Relaxed structures: CaF2

In CaF2, one Ca atom in 8 was replaced by Ni or Pd. All runs used one cell of 24 atoms, in which the atoms and the lattice relaxed.

Ni substituting for Ca in CaF2 (Fm-3m), 1 in 8, spin-polarized, relaxed in r2SCAN (doubtful: the cell's symmetry or starting geometry may have kept it from a lower structure):
{"group": "Fm-3m", "cell": {"a": 10.763}, "sites": [["Ca", "4b", 0, 0, 0.5], ["Ca", "24d", 0, 0.25, 0.25], ["F", "32f", 0.1201, 0.1201, 0.1201], ["F", "32f", 0.1259, 0.1259, 0.3741], ["Ni", "4a", 0, 0, 0]]}

Ni substituting for Ca in CaF2 (Fm-3m), 1 in 8, spin-polarized, relaxed in PBEsol (doubtful: the cell's symmetry or starting geometry may have kept it from a lower structure):
{"group": "Fm-3m", "cell": {"a": 10.728}, "sites": [["Ca", "4b", 0, 0, 0.5], ["Ca", "24d", 0, 0.25, 0.25], ["F", "32f", 0.1203, 0.1203, 0.1203], ["F", "32f", 0.1259, 0.1259, 0.3741], ["Ni", "4a", 0, 0, 0]]}

Ni substituting for Ca in CaF2 (Fm-3m), 1 in 8, spin-polarized, relaxed in r2SCAN+rVV10 (doubtful: the cell's symmetry or starting geometry may have kept it from a lower structure):
{"group": "Fm-3m", "cell": {"a": 10.72}, "sites": [["Ca", "4b", 0, 0, 0.5], ["Ca", "24d", 0, 0.25, 0.25], ["F", "32f", 0.1201, 0.1201, 0.1201], ["F", "32f", 0.1259, 0.1259, 0.3741], ["Ni", "4a", 0, 0, 0]]}

Pd substituting for Ca in CaF2 (Fm-3m), 1 in 8, spin-polarized, relaxed in r2SCAN:
{"group": "R-3m", "cell": {"a": 7.596, "c": 19.293}, "sites": [["Ca", "3a", 0, 0, 0], ["Ca", "9d", 0, 0.5, 0.5], ["Ca", "9e", 0, 0.5, 0], ["F", "6c", 0, 0, 0.1308], ["F", "6c", 0, 0, 0.3627], ["F", "18h", 0.0076, 0.5038, 0.6215], ["F", "18h", 0.0165, 0.5083, 0.123], ["Pd", "3b", 0, 0, 0.5]]}

Pd substituting for Ca in CaF2 (Fm-3m), 1 in 8, spin-polarized, relaxed in PBEsol:
{"group": "R-3m", "cell": {"a": 7.567, "c": 19.273}, "sites": [["Ca", "3b", 0, 0, 0.5], ["Ca", "9d", 0, 0.5, 0.5], ["Ca", "9e", 0, 0.5, 0], ["F", "6c", 0, 0, 0.1391], ["F", "6c", 0, 0, 0.3681], ["F", "18h", 0.0089, 0.5045, 0.1211], ["F", "18h", 0.0178, 0.5089, 0.6229], ["Pd", "3a", 0, 0, 0]]}

Pd substituting for Ca in CaF2 (Fm-3m), 1 in 8, spin-polarized, relaxed in r2SCAN+rVV10:
{"group": "R-3m", "cell": {"a": 7.566, "c": 19.198}, "sites": [["Ca", "3b", 0, 0, 0.5], ["Ca", "9d", 0, 0.5, 0.5], ["Ca", "9e", 0, 0.5, 0], ["F", "6c", 0, 0, 0.1366], ["F", "6c", 0, 0, 0.3698], ["F", "18h", 0.0071, 0.5035, 0.1216], ["F", "18h", 0.0158, 0.5079, 0.6231], ["Pd", "3a", 0, 0, 0]]}
